Computed properties of TiAg3 (P63/mmc)

This crystal was derived from Ti (P63/mmc) by replacing 75% of the Ti by Ag in an ordered pattern.

The geometry is from r2SCAN (our DFT code, 500 eV cutoff) under symmetry constraints. Values from the hybrid HSE06 (our DFT code) and PBEsol (our DFT code) follow a separate relaxation.

Computing times, on virtual CPUs of a shared AMD EPYC server
Method | k-points | One run
r2SCAN (our DFT code) | 8×7×7 | 66 s on 1 CPU
PBEsol (our DFT code) | 8×7×7 | 62 s on 1 CPU
SCAN+rVV10 (VASP) | 8×7×7 | not given
r2SCAN (our DFT code, second run) | 8×7×7 | 47 s on 1 CPU
HSE06 (our DFT code) | 7×6×6 | 3.6 min on 12 CPUs
PBEsol+DMFT (w2dynamics) | 8×6×6 | not given
One run is the wall time to compute the 8-atom cell from scratch, at fixed geometry with those k-points, plus any analysis of its bands, orbitals and charges, which differs between methods. DMFT's k-points and times are for primitive cells, which can have fewer atoms, and one run covers its bands and all the iterations of its loop.

r2SCAN tends to overstate a metal's moments. HSE06 tends to make a metal's bands too wide and its moments too large, so a GGA is often nearer to measurement. The density of states is a broadened average over interpolated bands, and can be 20% or more from the value at the Fermi level itself. Bulk TiAg3 was computed with parallel spins. At its relaxed geometry under PBEsol, the lower of two antiparallel starts ends within 15 meV per magnetic atom, so the true order is left open. That test may not hold for r2SCAN, which finds much larger moments.

data_TiAg3
_symmetry_space_group_name_H-M 'P63/mmc'
_symmetry_Int_Tables_number 194
_cell_length_a 5.84
_cell_length_b 5.84
_cell_length_c 4.68
_cell_angle_alpha 90
_cell_angle_beta 90
_cell_angle_gamma 120
loop_
_atom_site_label
_atom_site_fract_x
_atom_site_fract_y
_atom_site_fract_z
Ag1 0.1669 0.3338 0.25
Ti1 0.6667 0.3333 0.25

At 0 K, r2SCAN finds it unstable, with imaginary vibration at the zone centre (down to 161i cm⁻¹), though PBEsol finds no imaginary vibration at the zone centre. In r2SCAN it is unstable against its elements.

Property | r2SCAN | HSE06 | PBEsol
Formation energy (eV/atom) | 0.140 | n/a | 0.103
Spin moment per atom (μB) | 0.41 | 0.52 | 0.22
Volume per atom (Å³) | 17.28 | n/a | 16.65
Bulk modulus (GPa) | n/a | n/a | 121
Density of states within 0.4 eV of E_F (states/eV per atom) | 0.81 | 0.48 | 1.00

It has no band gap in r2SCAN, and the states at the Fermi level are mainly Ti d. It has none in HSE06 either. Dynamical mean-field theory (PBEsol+DMFT in w2dynamics; U = 3.7 eV and J = 0.57 eV on Ti d) describes the paramagnet at 600 K. Such results depend on U and J. The paramagnet is a metal whose quasiparticles are damped, so its mass enhancement is rough. It has a mass enhancement of 1.7 and unscreened d moments of up to 1.0 μB.